Crystal record: Ti2NbCo4Al5 (Pm)

This crystal was built from Ti3Co4Al5 (Pm; itself made from TiAl3 by substitution) by replacing 33.3% of the Ti by Nb in an ordered pattern.

How was it computed?
The geometry is from PBEsol (420 eV cutoff) under symmetry constraints. Values from the machine-learned potential SevenNet-0 and r2SCAN follow a separate relaxation.

Computing times, on virtual CPUs of a shared Intel Xeon (Granite Rapids) server
Method | k-points | One run
PBEsol | 7×9×4 | 60 s on 4 CPUs
r2SCAN | 7×9×4 | 4.2 min on 2 CPUs
SevenNet-0 | n/a | under 1 s on 1 CPU
One run is the wall time to compute the 12-atom cell from scratch, at fixed geometry with those k-points, plus any analysis of its bands, orbitals and charges, which differs between methods.

The density of states is a broadened average over interpolated bands, and can be 20% or more from the value at the Fermi level itself. The properties listed below are for a state with no moment on Co.

Where are the atoms?
The crystal is monoclinic (Pm). Its primitive cell in fractional coordinates:
a, b, c = 5.383, 3.676, 8.562 Å; α, β, γ = 90°, 108.55°, 90°
Al 0.6483 0.5 0.8338
Al 0.8474 0 0.6698
Al 0.4849 0.5 0.4876
Al 0.3317 0.5 0.1726
Al 0.4759 0 0.9937
Nb 0.9819 0 0.0087
Ti 0.3176 0 0.6575
Ti 0.7317 0 0.3349
Co 0.1575 0.5 0.8341
Co 0.005 0.5 0.4962
Co 0.1823 0 0.3299
Co 0.8358 0.5 0.1812

What is known of its stability?
At 0 K, SevenNet-0 finds no imaginary vibration in a supercell of 48 atoms. Its PBEsol energy of mixing from Ti3Co4Al5 and Nb3Co4Al5 in the Pm structure is +5 meV/atom.

What does the calculation predict?
Property | Method and value
Formation energy (eV/atom) | PBEsol gives −0.332, SevenNet-0 gives −0.428, r2SCAN gives −0.264
Volume per atom (Å³) | PBEsol gives 13.39, SevenNet-0 gives 13.75, r2SCAN gives 13.52
Bulk modulus (GPa) | SevenNet-0 gives 143
Density of states within 0.4 eV of E_F (states/eV per atom) | PBEsol gives 0.79, r2SCAN gives 0.73

It has no band gap in PBEsol.